Relaxed structures: WMo2N3

Biaxial strain was applied to WMo2N3 in the (11-20) plane. Positive strain is tensile. The atoms and the rest of the lattice relaxed, so that the only stress is the imposed one.

WMo2N3 (P-6m2), -2% biaxial strain in the (11-20) plane, relaxed in r2SCAN (VASP):
{"group": "Amm2", "cell": {"a": 16.803, "b": 2.894, "c": 4.836}, "sites": [["Mo", "4c", 0.0828, 0, 0.9996], ["Mo", "4c", 0.2482, 0, 0.9998], ["N", "2a", 0, 0, 0.6613], ["N", "2b", 0.5, 0, 0.3395], ["N", "4c", 0.166, 0, 0.338], ["N", "4c", 0.3332, 0, 0.6616], ["W", "4c", 0.4155, 0, 0.0006]]}

WMo2N3 (P-6m2), -2% biaxial strain in the (11-20) plane, relaxed in PBEsol (VASP):
{"group": "Amm2", "cell": {"a": 16.684, "b": 2.877, "c": 4.808}, "sites": [["Mo", "4c", 0.0827, 0, 0.9997], ["Mo", "4c", 0.2481, 0, 0.9998], ["N", "2a", 0, 0, 0.6614], ["N", "2b", 0.5, 0, 0.3393], ["N", "4c", 0.1659, 0, 0.338], ["N", "4c", 0.3327, 0, 0.6616], ["W", "4c", 0.4154, 0, 0.0005]]}

WMo2N3 (P-6m2), -1% biaxial strain in the (11-20) plane, relaxed in r2SCAN (VASP):
{"group": "Amm2", "cell": {"a": 16.975, "b": 2.871, "c": 4.886}, "sites": [["Mo", "4c", 0.0828, 0, 0.9998], ["Mo", "4c", 0.2482, 0, 0.9998], ["N", "2a", 0, 0, 0.6641], ["N", "2b", 0.5, 0, 0.3364], ["N", "4c", 0.166, 0, 0.3355], ["N", "4c", 0.3333, 0, 0.6642], ["W", "4c", 0.4155, 0, 0.0004]]}

WMo2N3 (P-6m2), -1% biaxial strain in the (11-20) plane, relaxed in PBEsol (VASP):
{"group": "Amm2", "cell": {"a": 16.855, "b": 2.854, "c": 4.857}, "sites": [["Mo", "4c", 0.0827, 0, 0.9998], ["Mo", "4c", 0.2481, 0, 0.9999], ["N", "2a", 0, 0, 0.6642], ["N", "2b", 0.5, 0, 0.3363], ["N", "4c", 0.1659, 0, 0.3355], ["N", "4c", 0.3328, 0, 0.6643], ["W", "4c", 0.4154, 0, 0.0003]]}

WMo2N3 (P-6m2), +1% biaxial strain in the (11-20) plane, relaxed in r2SCAN (VASP):
{"group": "Amm2", "cell": {"a": 17.318, "b": 2.828, "c": 4.984}, "sites": [["Mo", "4c", 0.0827, 0, 0.9997], ["Mo", "4c", 0.248, 0, 0.9998], ["N", "2a", 0, 0, 0.3309], ["N", "2b", 0.5, 0, 0.6699], ["N", "4c", 0.1661, 0, 0.6686], ["N", "4c", 0.3337, 0, 0.331], ["W", "4c", 0.4155, 0, 0.0004]]}

WMo2N3 (P-6m2), +1% biaxial strain in the (11-20) plane, relaxed in PBEsol (VASP):
{"group": "Amm2", "cell": {"a": 17.195, "b": 2.812, "c": 4.955}, "sites": [["Mo", "4c", 0.0827, 0, 0.9998], ["Mo", "4c", 0.248, 0, 0.9998], ["N", "2a", 0, 0, 0.331], ["N", "2b", 0.5, 0, 0.6697], ["N", "4c", 0.166, 0, 0.6686], ["N", "4c", 0.3331, 0, 0.3311], ["W", "4c", 0.4154, 0, 0.0004]]}

WMo2N3 (P-6m2), +2% biaxial strain in the (11-20) plane, relaxed in r2SCAN (VASP):
{"group": "Amm2", "cell": {"a": 17.489, "b": 2.809, "c": 5.034}, "sites": [["Mo", "4c", 0.0827, 0, 0.9997], ["Mo", "4c", 0.248, 0, 0.9996], ["N", "2a", 0, 0, 0.3288], ["N", "2b", 0.5, 0, 0.6725], ["N", "4c", 0.1663, 0, 0.6702], ["N", "4c", 0.3339, 0, 0.3291], ["W", "4c", 0.4154, 0, 0.0008]]}

WMo2N3 (P-6m2), +2% biaxial strain in the (11-20) plane, relaxed in PBEsol (VASP):
{"group": "Amm2", "cell": {"a": 17.365, "b": 2.792, "c": 5.004}, "sites": [["Mo", "4c", 0.0827, 0, 0.9997], ["Mo", "4c", 0.248, 0, 0.9996], ["N", "2a", 0, 0, 0.3289], ["N", "2b", 0.5, 0, 0.6723], ["N", "4c", 0.1661, 0, 0.6703], ["N", "4c", 0.3333, 0, 0.3291], ["W", "4c", 0.4154, 0, 0.0007]]}

WMo2N3 (P-6m2), +2% biaxial strain in the (11-20) plane, other dimensions held, relaxed in r2SCAN (VASP):
{"group": "Amm2", "cell": {"a": 17.489, "b": 2.849, "c": 5.034}, "sites": [["Mo", "4c", 0.0826, 0, 0.9997], ["Mo", "4c", 0.248, 0, 0.9997], ["N", "2a", 0, 0, 0.3307], ["N", "2b", 0.5, 0, 0.6703], ["N", "4c", 0.1663, 0, 0.6686], ["N", "4c", 0.3341, 0, 0.3309], ["W", "4c", 0.4154, 0, 0.0005]]}

WMo2N3 (P-6m2), +2% biaxial strain in the (11-20) plane, other dimensions held, relaxed in PBEsol (VASP):
{"group": "Amm2", "cell": {"a": 17.365, "b": 2.833, "c": 5.004}, "sites": [["Mo", "4c", 0.0827, 0, 0.9998], ["Mo", "4c", 0.248, 0, 0.9997], ["N", "2a", 0, 0, 0.3308], ["N", "2b", 0.5, 0, 0.6701], ["N", "4c", 0.1661, 0, 0.6687], ["N", "4c", 0.3335, 0, 0.3309], ["W", "4c", 0.4154, 0, 0.0005]]}
